Computed properties of V2GaO6 (C2/m)

This crystal was modelled from V2InO6 (C2/m) by replacing In by Ga.

VASP relaxed the cell in r2SCAN, with PBE PAW potentials (O, V_sv, Ga_d), a 520 eV cutoff, Gaussian smearing of 0.1 eV. That geometry also served for PBEsol+SOC (VASP). A copy was also relaxed with PBEsol (VASP) and the machine-learned potential SevenNet-l3i5.

Computing times, on virtual CPUs of a shared AMD EPYC server
Method | k-points | One run
r2SCAN (VASP) | 10×10×5 | not given
PBEsol (VASP) | 10×10×5 | not given
PBEsol+SOC (VASP) | 10×10×5 | not given
TPSS (VASP) | 10×10×5 | not given
HSE06 (VASP) | 6×6×3 | not given
SevenNet-l3i5 | n/a | 1.1 s on 1 CPU
PBEsol+DMFT (w2dynamics) | 10×10×10 | 15 min on 8 CPUs
One run is the wall time to compute the 9-atom cell from scratch, at fixed geometry with those k-points, plus any analysis of its bands, orbitals and charges, which differs between methods. DMFT's k-points and times are for primitive cells, which can have fewer atoms, and one run covers its bands and all the iterations of its loop.

A machine-learned potential finds that this structure, once disturbed, distorts and gains at least 45 meV per atom. The density of states is a broadened average over interpolated bands, and can be 20% or more from the value at the Fermi level itself. The spins were started parallel, and another order may lie lower.

Monoclinic, C2/m (No. 12), with a = 9.319 Å, b = 3.490 Å, c = 6.400 Å, β = 114.5°
O 4i (0.023, 0, 0.717), 4i (0.301, 0, 0.425), 4i (0.646, 0, 0.103)
V 4i (0.181, 0, 0.638)
Ga 2a (0, 0, 0)

Property | r2SCAN | PBEsol | PBEsol+SOC | SevenNet-l3i5
Formation energy (eV/atom) | −2.362 | −2.207 | n/a | n/a
Spin moment per atom (μB) | 0.11 | 0.11 | 0.11 | n/a
Volume per atom (Å³) | 10.52 | 10.42 | n/a | 11.00
Bulk modulus (GPa) | n/a | n/a | n/a | 122
Density of states at E_F (states/eV per atom) | 0.29 | 0.43 | 0.42 | n/a

It has no band gap in r2SCAN, and the states at the Fermi level are mainly V d. Dynamical mean-field theory (PBEsol+DMFT in w2dynamics; U = 5.8 eV and J = 0.64 eV on V d; a static U of 8 eV on O p) describes the paramagnet at 600 K. Such results depend on U and J, and some true Mott insulators stay metals. The paramagnet is a Fermi liquid. It has a mass enhancement of 1.6 and no large unscreened d moment.

At 0 K, SevenNet-l3i5 finds it unstable, with imaginary vibration at the zone centre (down to 293i cm⁻¹).